Relaxed structures: As4P

One point defect at a time was put into As4P: As vacancy (site 3 of 8); As vacancy (site 4 of 8); P-on-As antisite (site 8 of 8). The perfect cell has 30 atoms. Its lattice was held, and the atoms relaxed.

A neutral As vacancy (site 3 of 8) in As4P (Cm), 30-atom cell, relaxed in PBE+D3(BJ) (GPAW):
29
Lattice="6.7085 -5.591 -0.0874 6.7085 5.591 -0.0874 -4.5027 0 8.0059" pbc="T T T"
As 8.887 -1.869 0.344
As 8.887 1.869 0.344
As 2.149 0 0.502
P 7.387 -3.612 1.211
P 7.595 0 1.188
P 7.387 3.612 1.211
As 12.163 0 1.707
As 5.508 -1.836 1.897
As 5.508 1.836 1.897
As 4.063 -3.71 2.745
As 4.063 3.71 2.745
As 8.491 0 3.43
As 1.731 -1.838 3.481
As 1.731 1.838 3.481
P 7.157 -1.899 4.304
P 7.157 1.899 4.304
P 0.351 0 4.376
As 4.99 0 4.94
As 5.013 -3.71 5.092
As 5.013 3.71 5.092
As 3.576 -1.809 5.934
As 3.576 1.809 5.934
As -3.15 0 6.148
As 1.353 -3.723 6.616
As 1.341 0 6.611
As 1.353 3.723 6.616
As 6.54 0 7.299
As -0.063 -1.843 7.63
As -0.063 1.843 7.63

A neutral As vacancy (site 4 of 8) in As4P (Cm), 30-atom cell, relaxed in PBE+D3(BJ) (GPAW):
29
Lattice="6.7085 -5.591 -0.0874 6.7085 5.591 -0.0874 -4.5027 0 8.0059" pbc="T T T"
As 8.886 1.864 0.243
As 8.85 -1.925 0.313
As 2.141 0.061 0.4
P 7.488 -3.727 1.093
P 7.539 -0.026 1.153
P 7.539 3.753 1.153
As 12.154 -0.037 1.818
As 5.446 -1.827 1.906
As 5.498 1.864 1.867
As 3.997 -3.727 2.758
As 3.991 0.038 2.781
As 3.991 3.69 2.781
As 8.383 0.009 3.446
As 1.674 -1.873 3.534
P 7.055 -1.779 4.325
P 0.346 -0.085 4.413
P 7.113 1.864 4.367
As 5.143 -0.046 5.028
As 5.143 3.774 5.028
As 4.998 -3.727 5.051
As 3.567 -1.845 5.906
As 3.558 1.864 5.897
As -3.142 -0.018 5.994
As 1.332 -0.009 6.58
As 1.332 3.737 6.58
As 1.458 -3.727 6.821
As 6.645 0.009 7.534
As -0.063 -1.872 7.621
As -0.073 1.864 7.563

A neutral P-on-As antisite (site 8 of 8) in As4P (Cm), 30-atom cell, relaxed in PBE+D3(BJ) (GPAW):
30
Lattice="6.7085 -5.591 -0.0874 6.7085 5.591 -0.0874 -4.5027 0 8.0059" pbc="T T T"
As 8.923 -1.858 0.322
As 8.923 1.858 0.322
As 2.206 0 0.413
P 7.564 -3.716 1.161
P 7.562 0 1.165
P 7.564 3.716 1.161
As 12.153 0 1.703
As 5.474 -1.86 1.874
As 5.474 1.86 1.874
As 4.014 -3.728 2.738
As 4.014 3.728 2.738
As 4.025 0 2.781
As 8.431 0 3.426
As 1.723 -1.871 3.518
As 1.723 1.871 3.518
P 7.091 -1.852 4.313
P 7.091 1.852 4.313
P 0.389 0 4.386
As 5 -3.731 5.064
As 5.013 0 5.104
As 5 3.731 5.064
As 3.536 -1.868 5.956
As -3.175 0 6.04
As 3.536 1.868 5.956
As 1.336 0 6.616
As 1.31 -3.778 6.654
As 1.31 3.778 6.654
P 6.679 0 7.476
As -0.086 -1.87 7.578
As -0.086 1.87 7.578
